Relaxed structures: InYSe2

In InYSe2, every Se atom was replaced by O or Te. Each began in the structure of InYSe2, and the atoms and the lattice relaxed within its symmetry.

InYSe2 (Cccm), unstable to distortion according to a learned potential, relaxed in r2SCAN (VASP):
{"group": "Cccm", "cell": {"a": 3.627, "b": 15.871, "c": 7.302}, "sites": [["In", "4f", 0.25, 0.25, 0.5], ["Se", "8h", 0, 0.3996, 0.25], ["Y", "4c", 0, 0, 0]]}

InYSe2 (Cccm), unstable to distortion according to a learned potential, relaxed in PBEsol (GPAW):
{"group": "Cccm", "cell": {"a": 3.597, "b": 14.937, "c": 7.247}, "sites": [["In", "4e", 0.25, 0.25, 0], ["Se", "8h", 0, 0.3966, 0.25], ["Y", "4c", 0, 0, 0]]}

InYO2 (Cccm), unstable to distortion according to a learned potential, relaxed in PBEsol (GPAW):
{"group": "Cccm", "cell": {"a": 2.954, "b": 13.258, "c": 5.885}, "sites": [["In", "4e", 0.25, 0.25, 0], ["O", "8h", 0, 0.4093, 0.25], ["Y", "4c", 0, 0, 0]]}

InYTe2 (Cccm), unstable to distortion according to a learned potential, relaxed in PBEsol (GPAW):
{"group": "Cccm", "cell": {"a": 3.817, "b": 15.724, "c": 7.728}, "sites": [["In", "4e", 0.25, 0.25, 0], ["Te", "8h", 0, 0.393, 0.25], ["Y", "4c", 0, 0, 0]]}
